HfTi3Cr3N7 (I4mm)

The starting structure is that of TiN (Fm-3m), with 3/7 of the Ti replaced by Cr and 1/7 of the Ti replaced by Hf in one ordered arrangement.

Method
The geometry is from r2SCAN (our DFT code, 500 eV cutoff) under symmetry constraints. Values from PBEsol (our DFT code) follow a separate relaxation.

Computing times, on virtual CPUs of a shared AMD EPYC server
Method | k-points | One run
r2SCAN (our DFT code) | 10×10×10 | 96 s on 4 CPUs
r2SCAN (VASP) | 10×10×10 | not given
PBEsol (our DFT code) | 10×10×10 | 1.9 min on 2 CPUs
r2SCAN+rVV10 (our DFT code) | 10×10×10 | 2.2 min on 6 CPUs
MGGAC (VASP) | 10×10×10 | not given
HSE06 (our DFT code) | 5×5×5 | 1.9 min on 6 CPUs
HSEsol (our DFT code) | 5×5×5 | 2.4 min on 6 CPUs
PBEsol+DMFT (w2dynamics) | 12×12×12 | not given
One run is the wall time to compute the 14-atom cell from scratch, at fixed geometry with those k-points, plus any analysis of its bands, orbitals and charges, which differs between methods. DMFT's k-points and times are for primitive cells, which can have fewer atoms, and one run covers its bands and all the iterations of its loop.

r2SCAN tends to overstate a metal's moments. The density of states is a broadened average over interpolated bands, and can be 20% or more from the value at the Fermi level itself. Bulk HfTi3Cr3N7 was computed with parallel spins. At its relaxed geometry under PBEsol, the lower of two antiparallel starts ends about 80 meV per magnetic atom lower, so the moment, gap and stability given are not the ground state's.

Structure
The crystal is tetragonal (I4mm). Its primitive cell in POSCAR format:
HfTi3Cr3N7
1.0
0 -3.0233 0
-3.0233 0 0
1.5117 -1.5117 -14.8189
N Ti Cr Hf
7 3 3 1
Direct
0.929 0.071 0.142
0.358 0.642 0.2841
0.7861 0.2139 0.4279
0.2164 0.7836 0.5671
0.6428 0.3572 0.7143
0.0679 0.9321 0.8641
0.5002 0.4998 0.9996
0.4291 0.5709 0.1418
0.8579 0.1421 0.2842
0.2866 0.7134 0.4268
0.9983 0.0017 0.0034
0.7172 0.2828 0.5655
0.568 0.432 0.864
0.1424 0.8576 0.7152

Stability
At 0 K, PBEsol finds no imaginary vibration at the zone centre.

Properties
Formation energy (eV/atom): r2SCAN gives −1.429, PBEsol gives −1.288
Bulk modulus (GPa): PBEsol gives 273
Density of states within 0.4 eV of E_F (states/eV per atom): r2SCAN gives 0.33, PBEsol gives 0.48
Shear modulus (GPa): PBEsol gives 167